TaAu4 (I4/mmm)

The starting structure is a calculated one from the Alexandria database (agm005544297).

How was it computed?
We optimised the atoms and lattice with plane-wave r2SCAN in our DFT code, keeping the symmetry. For comparison we relaxed it with PBEsol (our DFT code) and the machine-learned potential PET-MAD-S 1.6.

Computing times, on virtual CPUs of a shared AMD EPYC server
Method | k-points | One run
r2SCAN (our DFT code) | 12×12×12 | 65 s on 1 CPU
r2SCAN (VASP) | 12×12×12 | not given
PBEsol (our DFT code) | 12×12×12 | 46 s on 1 CPU
MS0 (VASP) | 12×12×12 | not given
r2SCAN+D3(BJ) (our DFT code) | 12×12×12 | 50 s on 1 CPU
HSE06 (our DFT code) | 11×11×11 | 28 s on 16 CPUs
HSE12s (our DFT code) | 11×11×11 | 34 s on 16 CPUs
PET-MAD-S 1.6 | n/a | under 1 s on 1 CPU
One run is the wall time to compute the 5-atom cell from scratch, at fixed geometry with those k-points, plus any analysis of its bands, orbitals and charges, which differs between methods.

The density of states is a broadened average over interpolated bands, and can be 20% or more from the value at the Fermi level itself.

What does the calculation predict?
Formation energy (eV/atom): r2SCAN gives −0.066, PBEsol gives −0.084, PET-MAD-S 1.6 gives −0.069
Volume per atom (Å³): r2SCAN gives 17.46, PBEsol gives 17.00, PET-MAD-S 1.6 gives 17.61
Bulk modulus (GPa): PBEsol gives 186, PET-MAD-S 1.6 gives 134
Density of states at E_F (states/eV per atom): r2SCAN gives 0.41, PBEsol gives 0.43
Highest phonon at Γ (cm⁻¹): PBEsol gives 171, PET-MAD-S 1.6 gives 158

It has no band gap in r2SCAN, and the states at the Fermi level are mainly Ta d and Au d. It has none in HSE06 or HSE12s either.

What is known of its stability?
At 0 K, PBEsol finds no imaginary vibration at the zone centre.

Where are the atoms?
The crystal is tetragonal (I4/mmm). Its primitive cell in fractional coordinates:
a, b, c = 2.927, 2.927, 10.397 Å; α, β, γ = 98.09°, 98.09°, 90°
Ta 0 0 0
Au 0.8006 0.8006 0.6013
Au 0.1994 0.1994 0.3987
Au 0.5965 0.5965 0.193
Au 0.4035 0.4035 0.807